Relaxed structures: Li2TaNbO6

Biaxial strain was applied to Li2TaNbO6 in the (0001) plane. Positive strain is tensile. The atoms and the rest of the lattice relaxed, so that the only stress is the imposed one.

Li2TaNbO6 (R3), +1% biaxial strain in the (0001) plane, relaxed in PBE (VASP):
{"group": "R3", "cell": {"a": 5.302, "c": 14.415}, "sites": [["Li", "3a", 0, 0, 0.3552], ["Li", "3a", 0, 0, 0.6385], ["Nb", "3a", 0, 0, 0.1465], ["O", "9b", 0.0141, 0.632, 0.424], ["O", "9b", 0.0479, 0.3478, 0.9114], ["Ta", "3a", 0, 0, 0.8536]]}

Li2TaNbO6 (R3), +2% biaxial strain in the (0001) plane, relaxed in PBE (VASP):
{"group": "R3", "cell": {"a": 5.355, "c": 14.385}, "sites": [["Li", "3a", 0, 0, 0.355], ["Li", "3a", 0, 0, 0.6383], ["Nb", "3a", 0, 0, 0.1465], ["O", "9b", 0.0131, 0.6282, 0.4241], ["O", "9b", 0.0503, 0.3467, 0.9114], ["Ta", "3a", 0, 0, 0.8535]]}

Li2TaNbO6 (R3), +3% biaxial strain in the (0001) plane, relaxed in PBE (VASP):
{"group": "R3", "cell": {"a": 5.407, "c": 14.364}, "sites": [["Li", "3a", 0, 0, 0.3614], ["Li", "3a", 0, 0, 0.6457], ["Nb", "3a", 0, 0, 0.8535], ["O", "9b", 0.0123, 0.3863, 0.4219], ["O", "9b", 0.0547, 0.7091, 0.9091], ["Ta", "3a", 0, 0, 0.1464]]}

Li2TaNbO6 (R3), +3% biaxial strain in the (0001) plane, other dimensions held, relaxed in PBE (VASP):
{"group": "R3", "cell": {"a": 5.407, "c": 14.453}, "sites": [["Li", "3a", 0, 0, 0.3611], ["Li", "3a", 0, 0, 0.6463], ["Nb", "3a", 0, 0, 0.8534], ["O", "9b", 0.0122, 0.3867, 0.4222], ["O", "9b", 0.0552, 0.7097, 0.9087], ["Ta", "3a", 0, 0, 0.1465]]}
